Relaxed structures: Mg2Pt4AlGa3

The Ga and Al atoms of Mg2Pt4AlGa3 were arranged in different patterns on the sites that they share. All patterns used one cell of 20 atoms with 8 of these sites, and the atoms and the lattice relaxed.

Mg2Pt4AlGa3 (Fmm2), relaxed in PBEsol (VASP):
{"group": "Fmm2", "cell": {"a": 8.029, "b": 8.563, "c": 19.26}, "sites": [["Al", "4a", 0, 0, 0.2519], ["Al", "4a", 0, 0, 0.5839], ["Ga", "4a", 0, 0, 0.0903], ["Ga", "4a", 0, 0, 0.7543], ["Ga", "8b", 0.25, 0.25, 0.2458], ["Ga", "8b", 0.25, 0.25, 0.4123], ["Mg", "4a", 0, 0, 0.4083], ["Mg", "4a", 0, 0, 0.9059], ["Mg", "8b", 0.25, 0.25, 0.0934], ["Pt", "8c", 0, 0.2461, 0.3265], ["Pt", "8c", 0, 0.2486, 0.4989], ["Pt", "8d", 0.2463, 0, 0.6726], ["Pt", "8d", 0.2471, 0, 0.0031]]}

Mg2Pt4AlGa3 (Pmm2), relaxed in r2SCAN (VASP):
{"group": "Pmm2", "cell": {"a": 4.03, "b": 4.263, "c": 9.705}, "sites": [["Al", "1d", 0.5, 0.5, 0.5064], ["Ga", "1a", 0, 0, 0.4948], ["Ga", "1a", 0, 0, 0.8261], ["Ga", "1d", 0.5, 0.5, 0.1776], ["Mg", "1a", 0, 0, 0.1877], ["Mg", "1d", 0.5, 0.5, 0.817], ["Pt", "1b", 0, 0.5, 0.0061], ["Pt", "1b", 0, 0.5, 0.3498], ["Pt", "1c", 0.5, 0, 0.6539], ["Pt", "1c", 0.5, 0, 0.9988]]}

Mg2Pt4AlGa3 (Pmm2), relaxed in PBEsol (VASP):
{"group": "Pmm2", "cell": {"a": 3.999, "b": 4.257, "c": 9.722}, "sites": [["Al", "1d", 0.5, 0.5, 0.5075], ["Ga", "1a", 0, 0, 0.4939], ["Ga", "1a", 0, 0, 0.826], ["Ga", "1d", 0.5, 0.5, 0.1776], ["Mg", "1a", 0, 0, 0.1884], ["Mg", "1d", 0.5, 0.5, 0.8164], ["Pt", "1b", 0, 0.5, 0.0068], ["Pt", "1b", 0, 0.5, 0.3497], ["Pt", "1c", 0.5, 0, 0.6541], ["Pt", "1c", 0.5, 0, 0.9979]]}

Mg2Pt4AlGa3 (C2/c), relaxed in PBEsol (VASP):
{"group": "C2/c", "cell": {"a": 7.998, "b": 19.42, "c": 5.841, "beta": 133.14}, "sites": [["Al", "4e", 0, 0.2518, 0.75], ["Ga", "4e", 0, 0.0896, 0.75], ["Ga", "4e", 0, 0.2448, 0.25], ["Ga", "4e", 0, 0.4138, 0.25], ["Mg", "4e", 0, 0.0939, 0.25], ["Mg", "4e", 0, 0.4077, 0.75], ["Pt", "8f", 0.2442, 0.326, 0.2425], ["Pt", "8f", 0.2476, 0.0022, 0.7486]]}

Mg2Pt4AlGa3 (C2), relaxed in PBEsol (VASP):
{"group": "C2", "cell": {"a": 8.038, "b": 19.238, "c": 5.871, "beta": 133.17}, "sites": [["Al", "2a", 0, 0.9152, 0], ["Al", "2b", 0, 0.753, 0.5], ["Ga", "2a", 0, 0.2468, 0], ["Ga", "2a", 0, 0.4123, 0], ["Ga", "2a", 0, 0.7479, 0], ["Ga", "2b", 0, 0.087, 0.5], ["Ga", "2b", 0, 0.2561, 0.5], ["Ga", "2b", 0, 0.59, 0.5], ["Mg", "2a", 0, 0.0936, 0], ["Mg", "2a", 0, 0.5945, 0], ["Mg", "2b", 0, 0.4071, 0.5], ["Mg", "2b", 0, 0.9086, 0.5], ["Pt", "4c", 0.2451, 0.8284, 0.9932], ["Pt", "4c", 0.2479, 0.4981, 0.9985], ["Pt", "4c", 0.2483, 0.1745, 0.4997], ["Pt", "4c", 0.2492, 0.0022, 0.4956]]}
